Computed properties of Ag2InAlS2Se2 (C2)

This crystal was derived from Cu2InAlS2Se2 (C2) by replacing Cu by Ag.

HSE06: hybrid DFT (our DFT code), gave the structure
r2SCAN: meta-GGA DFT (our DFT code), relaxed for itself
PET-OMat-S: machine-learned potential, relaxed for itself

Computing times, on virtual CPUs of a shared AMD EPYC server
Method | k-points | One run
HSE06 (our DFT code) | 5×5×7 | 1.8 min on 4 CPUs
r2SCAN (our DFT code) | 5×5×7 | 1.8 min on 1 CPU
revTPSS (VASP) | 5×5×7 | not given
MVS (VASP) | 5×5×7 | not given
M06-2X (VASP) | 3×3×4 | not given
PET-OMat-S | n/a | under 1 s on 1 CPU
One run is the wall time to compute the 8-atom cell from scratch, at fixed geometry with those k-points, plus any analysis of its bands, orbitals and charges, which differs between methods.

The formation energy's elemental references include the S8 molecule.

Monoclinic, C2 (No. 5), with a = 8.405 Å, b = 11.142 Å, c = 5.889 Å, β = 134.2°
Al 2b (0, 0.2715, 1/2)
S 4c (0.213, 0.3842, 0.478)
Ag 2a (0, 0.9988, 0), 2b (0, 0.7768, 1/2)
Se 4c (0.268, 0.6481, 0.035)
In 2a (0, 0.5151, 0)

Al has 2 S at 2.27 and 2 Se at 2.40 Å; In has 2 S at 2.49 and 2 Se at 2.58 Å; Ag has 2 S at 2.56 to 2.61 and 2 Se at 2.67 to 2.68 Å.

At 0 K, HSE06 finds no imaginary vibration at the zone centre, though PBEsol in our DFT code finds a vibration that is very soft or unstable.

Property | Method and value
Band gap (eV) | HSE06 gives 1.95, r2SCAN gives 1.35
Formation energy (eV/atom) | HSE06 gives −0.693, r2SCAN gives −0.697, PET-OMat-S gives −0.563
Volume per atom (Å³) | HSE06 gives 24.70, r2SCAN gives 24.48, PET-OMat-S gives 25.13
Bulk modulus (GPa) | PET-OMat-S gives 51
Harmonic-mean electron mass (m_e) | r2SCAN gives 0.165
Shear modulus (GPa) | PET-OMat-S gives 17

In HSE06 the gap is direct. M06-2X typically makes a semiconductor's gap 2.3 eV too wide. The hybrid M06-2X in the program VASP disagrees on the band gap, giving 4.55 eV. PBEsol in our DFT code disagrees on the band gap, giving 0.74 eV.